Sn2NbS5Se (P3m1)

Sn2NbS5Se was derived from Hf2NbS5Se (P3m1; itself made from HfS2 by substitution) by replacing Hf by Sn.

r2SCAN+D3(BJ): meta-GGA DFT (VASP), gave the structure
PBE+D3(BJ): plane-wave DFT (VASP), relaxed for itself

Computing times, on virtual CPUs of a shared server
Method | k-points | One run
r2SCAN+D3(BJ) (VASP) | 10×10×2 | not given
r2SCAN+D3(BJ) (GPAW) | 10×10×2 | 12 min on 8 CPUs
PBE+D3(BJ) (VASP) | 10×10×2 | not given
r2SCAN+rVV10 (VASP) | 10×10×2 | not given
One run is the wall time to compute the 9-atom cell from scratch, at fixed geometry with those k-points, plus any analysis of its bands, orbitals and charges, which differs between methods.

The density of states is a broadened average over interpolated bands, and can be 20% or more from the value at the Fermi level itself. The formation energy's elemental references include the S8 molecule.

data_Sn2NbS5Se
_symmetry_space_group_name_H-M 'P3m1'
_symmetry_Int_Tables_number 156
_cell_length_a 3.588
_cell_length_b 3.588
_cell_length_c 17.872
_cell_angle_alpha 90
_cell_angle_beta 90
_cell_angle_gamma 120
loop_
_atom_site_label
_atom_site_fract_x
_atom_site_fract_y
_atom_site_fract_z
S1 0.6667 0.3333 0.0835
S2 0 0 0.5803
S3 0.6667 0.3333 0.4191
S4 0 0 0.917
S5 0.6667 0.3333 0.7467
Se1 0 0 0.2497
Nb1 0.3333 0.6667 0.3403
Sn1 0.3333 0.6667 0.0001
Sn2 0.3333 0.6667 0.6634

Formation energy (eV/atom): r2SCAN+D3(BJ) gives −0.732, PBE+D3(BJ) gives −0.651
Volume per atom (Å³): r2SCAN+D3(BJ) gives 22.13, PBE+D3(BJ) gives 21.47
Density of states at E_F (states/eV per atom): r2SCAN+D3(BJ) gives 0.26, PBE+D3(BJ) gives 0.26

It has no band gap in r2SCAN+D3(BJ), and the states at the Fermi level are mainly Nb d.